Crystal record: TiWCo3Al3 (P-4m2)

TiWCo3Al3 was built from TiTaCo3Al3 (P-4m2; itself made from TiCo3 by substitution) by replacing Ta by W.

VASP relaxed the cell in PBEsol, with PBE PAW potentials (Al, Ti_sv, Co, W_sv), a 450 eV cutoff, Gaussian smearing of 0.1 eV. A copy was also relaxed with the machine-learned potential PET-OMat-S.

Computing times, on virtual CPUs of a shared server
Method | k-points | One run
PBEsol (VASP) | 10×10×5 | 2.8 min on 4 CPUs
PET-OMat-S | n/a | under 1 s on 1 CPU
One run is the wall time to compute the 8-atom cell from scratch, at fixed geometry with those k-points, plus any analysis of its bands, orbitals and charges, which differs between methods.

The density of states is a broadened average over interpolated bands, and can be 20% or more from the value at the Fermi level itself. The spins were started parallel, and another order may lie lower.

The crystal is tetragonal, P-4m2 (No. 115), with a = 3.627 Å, c = 7.839 Å. Its sites are Al 2g (1/2, 0, 0.242), 1c (1/2, 1/2, 1/2); Ti 1a (0, 0, 0); Co 1b (1/2, 1/2, 0), 2g (0, 1/2, 0.250); W 1d (0, 0, 1/2).

Formation energy (eV/atom): PBEsol gives −0.203, PET-OMat-S gives −0.205
Spin moment per atom (μB): PBEsol gives 0.26
Volume per atom (Å³): PBEsol gives 12.89, PET-OMat-S gives 13.33
Bulk modulus (GPa): PET-OMat-S gives 155
Density of states at E_F (states/eV per atom): PBEsol gives 1.01

It has no band gap in PBEsol, and the states at the Fermi level are mainly Co d. The force field EAM has no result, as it relaxes the crystal to another structure.

At 0 K, PET-OMat-S finds it unstable, with imaginary vibration in a supercell of 32 atoms (down to 39i cm⁻¹).